CsKBa2Sb2 (P-6m2)

This crystal was built from KBaSb (P63/mmc) by making a 2 + 2 superlattice of K and Cs (0001) planes (on the ordered crystal's own axes).

Structure relaxed by HSE06 in our DFT code. Relaxed separately: r2SCAN (our DFT code) and the machine-learned potential PET-OMAD-S+D3(BJ).

Computing times, on virtual CPUs of a shared AMD EPYC server
Method | k-points | One run
HSE06 (our DFT code) | 5×5×2 | 77 s on 4 CPUs
r2SCAN (our DFT code) | 5×5×2 | 76 s on 1 CPU
HSEsol (our DFT code) | 3×3×1 | 1.9 min on 1 CPU
PET-OMAD-S+D3(BJ) | n/a | under 1 s on 1 CPU
One run is the wall time to compute the 12-atom cell from scratch, at fixed geometry with those k-points, plus any analysis of its bands, orbitals and charges, which differs between methods. Semilocal runs correct the energies, forces and stresses of HSEsol (our DFT code) for a coarse k-mesh, and a single run's time leaves them out.

Spin-orbit coupling is left out of the properties listed below, though the crystal holds Sb.

data_CsKBa2Sb2
_symmetry_space_group_name_H-M 'P-6m2'
_symmetry_Int_Tables_number 187
_cell_length_a 6.118
_cell_length_b 6.118
_cell_length_c 15.118
_cell_angle_alpha 90
_cell_angle_beta 90
_cell_angle_gamma 120
loop_
_atom_site_label
_atom_site_fract_x
_atom_site_fract_y
_atom_site_fract_z
Cs1 0 0 0.1283
K1 0 0 0.3785
Sb1 0.3333 0.6667 0.2572
Sb2 0.6667 0.3333 0
Sb3 0.6667 0.3333 0.5
Ba1 0.3333 0.6667 0
Ba2 0.3333 0.6667 0.5
Ba3 0.6667 0.3333 0.2564

Band gap (eV): HSE06 gives 0.93, r2SCAN gives 0.79
Formation energy (eV/atom): HSE06 gives −0.907, r2SCAN gives −1.001, PET-OMAD-S+D3(BJ) gives −0.862
Volume per atom (Å³): HSE06 gives 40.84, r2SCAN gives 40.87, PET-OMAD-S+D3(BJ) gives 36.49
Bulk modulus (GPa): HSE06 gives 22, r2SCAN gives 23, PET-OMAD-S+D3(BJ) gives 27

In HSE06 the gap is indirect. LDA in the program Quantum ESPRESSO disagrees on the band gap, giving 0.34 eV. PBEsol in our DFT code disagrees on the band gap, giving 0.34 eV.

At 0 K, PBEsol in our DFT code finds no imaginary vibration at the zone centre.